Relaxed structures: Nb3WMo4

One point defect at a time was put into Nb3WMo4: Nb vacancy (site 1 of 2); Mo vacancy (14-fold site). The perfect cell has 32 atoms. Its lattice was held, and the atoms relaxed.

A neutral Nb vacancy (site 1 of 2) in Nb3WMo4 (P4/mmm), 32-atom cell, relaxed in r2SCAN:
{"group": "I4/mmm", "cell": {"a": 6.402, "c": 25.663}, "sites": [["Mo", "16m", 0.2488, 0.2488, 0.0623], ["Mo", "16m", 0.2499, 0.2499, 0.1891], ["Nb", "2b", 0, 0, 0.5], ["Nb", "4c", 0, 0.5, 0], ["Nb", "4e", 0, 0, 0.1248], ["Nb", "4e", 0, 0, 0.3739], ["Nb", "8g", 0, 0.5, 0.1251], ["W", "4d", 0, 0.5, 0.25], ["W", "4e", 0, 0, 0.2491]]}

A neutral Nb vacancy (site 1 of 2) in Nb3WMo4 (P4/mmm), 32-atom cell, relaxed in PBEsol:
{"group": "I4/mmm", "cell": {"a": 6.355, "c": 25.499}, "sites": [["Mo", "16m", 0.249, 0.249, 0.0623], ["Mo", "16m", 0.2498, 0.2498, 0.1889], ["Nb", "2b", 0, 0, 0.5], ["Nb", "4c", 0, 0.5, 0], ["Nb", "4e", 0, 0, 0.1247], ["Nb", "4e", 0, 0, 0.3742], ["Nb", "8g", 0, 0.5, 0.125], ["W", "4d", 0, 0.5, 0.25], ["W", "4e", 0, 0, 0.2492]]}

A neutral Mo vacancy (14-fold site) in Nb3WMo4 (P4/mmm), 32-atom cell, relaxed in r2SCAN:
{"group": "I4mm", "cell": {"a": 6.402, "c": 25.663}, "sites": [["Mo", "2a", 0, 0, 0.0596], ["Mo", "2a", 0, 0, 0.187], ["Mo", "2a", 0, 0, 0.313], ["Mo", "2a", 0, 0, 0.5581], ["Mo", "2a", 0, 0, 0.6858], ["Mo", "2a", 0, 0, 0.8134], ["Mo", "2a", 0, 0, 0.9392], ["Mo", "4b", 0, 0.5, 0.0603], ["Mo", "4b", 0, 0.5, 0.1869], ["Mo", "4b", 0, 0.5, 0.3143], ["Mo", "4b", 0, 0.5, 0.4402], ["Nb", "8c", 0.2476, 0.2476, 0.3766], ["Nb", "8c", 0.2498, 0.2498, 0.7503], ["Nb", "8c", 0.2498, 0.2498, 0.6238], ["W", "8c", 0.2491, 0.2491, 0.4995]]}

A neutral Mo vacancy (14-fold site) in Nb3WMo4 (P4/mmm), 32-atom cell, relaxed in PBEsol:
{"group": "I4mm", "cell": {"a": 6.355, "c": 25.499}, "sites": [["Mo", "2a", 0, 0, 0.0597], ["Mo", "2a", 0, 0, 0.187], ["Mo", "2a", 0, 0, 0.3129], ["Mo", "2a", 0, 0, 0.5585], ["Mo", "2a", 0, 0, 0.6859], ["Mo", "2a", 0, 0, 0.8136], ["Mo", "2a", 0, 0, 0.939], ["Mo", "4b", 0, 0.5, 0.0605], ["Mo", "4b", 0, 0.5, 0.187], ["Mo", "4b", 0, 0.5, 0.3142], ["Mo", "4b", 0, 0.5, 0.4398], ["Nb", "8c", 0.2476, 0.2476, 0.3766], ["Nb", "8c", 0.2498, 0.2498, 0.6239], ["Nb", "8c", 0.2498, 0.2498, 0.7503], ["W", "8c", 0.2489, 0.2489, 0.4995]]}
